Relaxed structures: Mo3RuPt2Si3

In Mo3RuPt2Si3, every Ru atom was replaced by Co, Pd or Ir. Each began in the structure of Mo3RuPt2Si3, and the atoms and the lattice relaxed within its symmetry.

Mo3RuPt2Si3 (P3m1), relaxed in PBE (VASP):
{"group": "P3m1", "cell": {"a": 4.036, "c": 10.755}, "sites": [["Mo", "1a", 0, 0, 0.7662], ["Mo", "1c", "2/3", "1/3", 0.4054], ["Mo", "1c", "2/3", "1/3", 0.9041], ["Pt", "1a", 0, 0, 0.0256], ["Pt", "1c", "2/3", "1/3", 0.6464], ["Ru", "1b", "1/3", "2/3", 0.3307], ["Si", "1a", 0, 0, 0.2547], ["Si", "1b", "1/3", "2/3", 0.1005], ["Si", "1b", "1/3", "2/3", 0.5665]]}
